Relaxed structures: SrSi2

The crystal structure of SrSi2 was changed from I41/amd to P63/mmc, R-3m or P-3m1. The composition was held, and the atoms and the lattice relaxed within each structure's symmetry.

SrSi2 (I41/amd), relaxed in OFR2 (VASP):
{"group": "I4_1/amd", "origin": 2, "cell": {"a": 4.417, "c": 13.773}, "sites": [["Si", "8e", 0, 0.25, 0.7908], ["Sr", "4b", 0, 0.25, 0.375]]}

SrSi2 (P63/mmc), relaxed in PBEsol (our DFT code):
{"group": "P6_3/mmc", "cell": {"a": 4.009, "c": 9.585}, "sites": [["Si", "4f", "1/3", "2/3", 0.027], ["Sr", "2b", 0, 0, 0.25]]}

SrSi2 (P63/mmc), relaxed in OFR2 (VASP):
{"group": "P6_3/mmc", "cell": {"a": 3.968, "c": 10.05}, "sites": [["Si", "4f", "1/3", "2/3", 0.0347], ["Sr", "2b", 0, 0, 0.25]]}

SrSi2 (R-3m), relaxed in OFR2 (VASP):
{"group": "R-3m", "cell": {"a": 3.942, "c": 31.747}, "sites": [["Si", "6c", 0, 0, 0.1814], ["Si", "6c", 0, 0, 0.3454], ["Sr", "6c", 0, 0, 0.0795]]}

SrSi2 (P-3m1), relaxed in OFR2 (VASP):
{"group": "P-3m1", "cell": {"a": 3.965, "c": 5.085}, "sites": [["Si", "2d", "1/3", "2/3", 0.4227], ["Sr", "1a", 0, 0, 0]]}
